Relaxed structures: TiPtGe

One point defect at a time was put into strained TiPtGe: Ge vacancy; Ti-on-Ge antisite; Ge interstitial. The perfect cell has 24 atoms. Its lattice was held, and the atoms relaxed.

TiPtGe (I-4m2), under +0.8% of biaxial strain in the (001) plane (on the ordered crystal's own axes), relaxed in PBEsol (GPAW):
{"group": "I-4m2", "cell": {"a": 4.218, "c": 5.865}, "sites": [["Ge", "2b", 0, 0, 0.5], ["Pt", "2d", 0, 0.5, 0.75], ["Ti", "2a", 0, 0, 0]]}

A neutral Ge vacancy in TiPtGe (I-4m2), under +0.8% of biaxial strain in the (001) plane (on the ordered crystal's own axes), 24-atom cell, relaxed in PBEsol (GPAW):
{"group": "I-4m2", "cell": {"a": 8.437, "c": 11.73}, "sites": [["Ge", "2c", 0, 0.5, 0.25], ["Ge", "4e", 0, 0, 0.2467], ["Ge", "8g", 0.2476, 0.2476, 0], ["Pt", "8i", 0, 0.2463, 0.624], ["Pt", "8i", 0, 0.2514, 0.1249], ["Ti", "2a", 0, 0, 0], ["Ti", "2b", 0, 0, 0.5], ["Ti", "4f", 0, 0.5, 0.5019], ["Ti", "8h", 0.2495, 0.2505, 0.25]]}

A neutral Ti-on-Ge antisite in TiPtGe (I-4m2), under +0.8% of biaxial strain in the (001) plane (on the ordered crystal's own axes), 24-atom cell, relaxed in PBEsol (GPAW):
{"group": "I-4m2", "cell": {"a": 8.437, "c": 11.73}, "sites": [["Ge", "2c", 0, 0.5, 0.25], ["Ge", "4e", 0, 0, 0.2519], ["Ge", "8g", 0.2484, 0.2484, 0.5], ["Pt", "8i", 0, 0.2487, 0.1246], ["Pt", "8i", 0, 0.2574, 0.6286], ["Ti", "2a", 0, 0, 0], ["Ti", "2b", 0, 0, 0.5], ["Ti", "2d", 0, 0.5, 0.75], ["Ti", "4f", 0, 0.5, 0.0046], ["Ti", "8h", 0.2461, 0.2539, 0.25]]}

A neutral Ge interstitial in TiPtGe (I-4m2), under +0.8% of biaxial strain in the (001) plane (on the ordered crystal's own axes), 24-atom cell, spin-polarized, relaxed in PBEsol (GPAW):
25
Lattice="-4.2184 -4.2184 -5.8651 4.2184 -4.2184 -5.8651 -4.2184 -4.2184 5.8651" pbc="T T T"
Ge -0.087 -8.489 -8.893
Pt 0.017 -6.427 -7.387
Ge -2.109 -6.377 -5.965
Ti -4.154 -8.513 -5.877
Ti -0.013 -4.303 -5.934
Pt 2.109 -4.315 -4.467
Pt -2.109 -4.23 -4.504
Pt -2.109 -8.485 -4.427
Ge -2.109 -6.498 -3.052
Ge -4.268 -8.537 -2.969
Ge 0.087 -4.271 -3.028
Ti 2.109 -2.18 -2.98
Ti -2.109 -4.455 -1.627
Pt -4.282 -6.407 -1.478
Pt 0.064 -6.407 -1.478
Pt -0.017 -2.208 -1.522
Ti 0.013 -0.085 -0.069
Ge -2.109 -6.469 0.024
Ge -6.328 -6.383 -0.041
Ti -4.282 -4.294 -0.012
Ge -2.109 -2.163 -0.037
Pt -2.109 -4.3 1.386
Ti -6.328 -6.339 2.842
Ge -4.169 -4.319 2.897
Ti -2.109 -2.208 2.879
